LuNbO4 (Cmcm)

This crystal was built from ScVO4 (Cmcm) by replacing Sc by Lu, then replacing V by Nb.

How was it computed?
We optimised the atoms and lattice with plane-wave r2SCAN in our DFT code, keeping the symmetry. We then ran the hybrid HSE06 (our DFT code) on the result. For comparison we relaxed it with PBEsol (our DFT code).

Computing times, on virtual CPUs of a shared AMD EPYC server
Method | k-points | One run
r2SCAN (our DFT code) | 6×6×4 | 62 s on 1 CPU
PBEsol (our DFT code) | 6×6×4 | 38 s on 1 CPU
MVS (VASP) | 6×6×4 | not given
HSE06 (our DFT code) | 3×3×2 | 47 s on 1 CPU
HSE06+BSE (VASP) | 5×5×3 | not given
PBEsol+DMFT (w2dynamics) | 8×8×6 | not given
One run is the wall time to compute the 12-atom cell from scratch, at fixed geometry with those k-points, plus any analysis of its bands, orbitals and charges, which differs between methods. The time of a method with +BSE in its name includes its semilocal bands and screening, but not the run whose gap it borrows. DMFT's k-points and times are for primitive cells, which can have fewer atoms, and one run covers its bands and all the iterations of its loop.

Where are the atoms?
The crystal is orthorhombic (Cmcm). Its primitive cell in POSCAR format:
LuNbO4
1.0
3.0377 -4.461 0
3.0377 4.461 0
0 0 6.8856
O Lu Nb
8 2 2
Direct
0.7573 0.2427 0.5383
0.2427 0.7573 0.4617
0.2427 0.7573 0.0383
0.7573 0.2427 0.9617
0.2592 0.2133 0.75
0.7408 0.7867 0.25
0.2133 0.2592 0.25
0.7867 0.7408 0.75
0 0 0.5
0 0 0
0.6386 0.3614 0.75
0.3614 0.6386 0.25

Lu has 6 O at 2.18 to 2.25 Å; Nb has 4 O at 1.80 to 1.91 Å.

What does the calculation predict?
Property | r2SCAN | HSE06 | PBEsol
Band gap (eV) | 4.73 | 5.84 | 4.18
Formation energy (eV/atom) | −3.263 | n/a | −3.038
Volume per atom (Å³) | 15.55 | n/a | 15.44
Mean static permittivity | 9.9 | n/a | 10.6
Bulk modulus (GPa) | n/a | n/a | 68
Harmonic-mean electron mass (m_e) | 0.939 | n/a | 0.887

In r2SCAN the gap is nearly direct; the valence edge is mainly O p; the conduction edge is mainly Nb d and Lu d. The hybrid M08-HX in the program VASP has no result, as it failed a test of convergence. Dynamical mean-field theory (PBEsol+DMFT in w2dynamics; U = 3.1 eV and J = 0.48 eV on Nb d; a static U of 8 eV on O p; no 4f states) describes the paramagnet at 600 K. Such results depend on U and J, and a gap is typically 0.6 eV off. The paramagnet is an insulator, whose states are 2% Nb d just below the gap and 72% just above. It has a gap of about 5.4 eV and no large unscreened d moment.

What has been measured?
A sample of this composition has been made, with a cell that fits C2/c (Fulle et al., 2016).

What is known of its stability?
At 0 K, r2SCAN finds no imaginary vibration at the zone centre.